Relaxed structures: Ge5SiN8

One point defect at a time was put into Ge5SiN8: Ge vacancy (site 1 of 2); Ge vacancy (site 2 of 2); Si interstitial. The perfect cell has 28 atoms. Its lattice was held, and the atoms relaxed.

A neutral Ge vacancy (site 1 of 2) in Ge5SiN8 (I-4), 28-atom cell, spin-polarized, relaxed in PBE (GPAW):
{"group": "P-4", "cell": {"a": 6.854, "c": 6.793}, "sites": [["Ge", "1b", 0, 0, 0.5], ["Ge", "4h", 0.1323, 0.2561, 0.1246], ["Ge", "4h", 0.2506, 0.6273, 0.3732], ["N", "4h", 0.0303, 0.7832, 0.3428], ["N", "4h", 0.0319, 0.7079, 0.9034], ["N", "4h", 0.2175, 0.4811, 0.6089], ["N", "4h", 0.2777, 0.4822, 0.1454], ["Si", "2g", 0, 0.5, 0.7526]]}

A neutral Ge vacancy (site 2 of 2) in Ge5SiN8 (I-4), 28-atom cell, spin-polarized, relaxed in PBE (GPAW):
27
Lattice="0 0 6.7932 -6.8542 0 0 0 -6.8542 0" pbc="T T T"
N -1.969 -6.655 0.609
N -5.02 -0.114 0.704
Ge -0.891 -5.159 0.917
N -4.902 -3.263 0.896
Ge -5.942 -1.744 0.887
N -2.017 -3.639 1.014
Ge -3.454 -6.802 1.718
N -6.801 -5.391 2.475
Ge -1.722 -2.552 2.521
N -0.13 -1.52 2.465
N -3.56 -5.241 2.695
N -3.31 -1.562 2.677
Si -0.003 -0.002 3.405
N -1.449 -3.652 4.006
N -5.258 -3.327 4.104
Ge -2.523 -5.167 4.218
Ge -4.326 -1.741 4.255
N -1.424 -6.692 4.438
N -5.343 -0.136 4.358
Ge -6.805 -3.402 5.105
N -3.626 -4.848 5.733
N -3.188 -1.982 5.735
Ge -5.144 -5.948 5.93
Ge -1.707 -0.885 5.943
N -6.652 -4.898 6.206
N -0.208 -1.916 6.203
Si -3.445 -3.405 6.757

A neutral Si interstitial in Ge5SiN8 (I-4), 28-atom cell, relaxed in PBE (GPAW):
29
Lattice="0 0 6.7932 -6.8542 0 0 0 -6.8542 0" pbc="T T T"
Si -3.471 -3.132 0.152
N -5.276 -0.093 0.524
Ge -6.801 -5.599 0.724
N -2.231 -0.087 0.667
Ge -6.185 -1.735 0.818
Si -2.206 -5.14 0.877
N -2.014 -3.335 1.086
N -4.931 -3.052 1.091
Ge -3.755 -0.253 1.666
N -3.36 -5.34 2.313
N -0.215 -1.373 2.43
Ge -4.965 -4.246 2.525
N -6.407 -5.372 2.56
Ge -1.719 -2.461 2.641
N -3.244 -1.462 2.926
Si -6.784 -6.831 3.471
N -1.575 -3.69 4.029
N -5.268 -3.311 4.054
Ge -2.632 -5.288 4.179
Ge -4.372 -1.763 4.301
N -5.402 -0.292 4.403
N -1.345 -6.631 4.468
Ge -0.018 -3.51 5.007
Ge -4.653 -5.814 5.534
N -3.341 -1.891 5.79
Ge -1.763 -0.923 5.88
N -6.172 -4.865 5.976
N -0.27 -2.006 6.063
N -3.328 -4.751 6.421
